Cu2GaBTe4 (I-4)

This crystal was modelled from Cu2GaBSe4 (I-4; itself made from CuGaSe2 by substitution) by replacing Se by Te.

How was it computed?
Quantum ESPRESSO relaxed the cell in PBEsol, with GBRV 1.5 ultrasoft PBEsol pseudopotentials, cutoffs of 50 Ry for the orbitals and 400 Ry for the density, and Gaussian smearing of 0.02 eV. That geometry also served for r2SCAN (VASP). A copy was also relaxed with the machine-learned potential PET-OMAD-S.

Computing times, on virtual CPUs of a shared server
Method | k-points | One run
PBEsol (Quantum ESPRESSO) | 6×6×6 | 2.4 min on 6 CPUs
r2SCAN (VASP) | 6×6×6 | not given
PET-OMAD-S | n/a | under 1 s on 1 CPU
One run is the wall time to compute the 8-atom cell from scratch, at fixed geometry with those k-points, plus any analysis of its bands, orbitals and charges, which differs between methods.

Spin-orbit coupling is left out of the properties listed below, though the crystal holds Te.

Where are the atoms?
The crystal is tetragonal (I-4). Its primitive cell in POSCAR format:
Cu2GaBTe4
1.0
-2.9011 2.9011 5.6988
2.9011 -2.9011 5.6988
2.9011 2.9011 -5.6988
B Cu Ga Te
1 2 1 4
Direct
0.5 0.5 0
0.75 0.25 0.5
0 0 0
0.25 0.75 0.5
0.1475 0.1629 0.5394
0.8371 0.3764 0.9846
0.3919 0.8525 0.0154
0.6236 0.6081 0.4606

What is known of its stability?
At 0 K, PET-OMAD-S finds no imaginary vibration in a supercell of 64 atoms.

What does the calculation predict?
Property | Method and value
Band gap (eV) | PBEsol gives 0.72, r2SCAN gives 0.98
Formation energy (eV/atom) | PBEsol gives −0.006, PET-OMAD-S gives −0.014
Volume per atom (Å³) | PBEsol gives 23.98, PET-OMAD-S gives 24.05
Bulk modulus (GPa) | PET-OMAD-S gives 64
Harmonic-mean electron mass (m_e) | r2SCAN gives 0.383
Harmonic-mean hole mass (m_e) | r2SCAN gives 0.26

In PBEsol the gap is indirect; the valence edge is mainly Te p and Cu d; the conduction edge is mainly Te p and Ga s.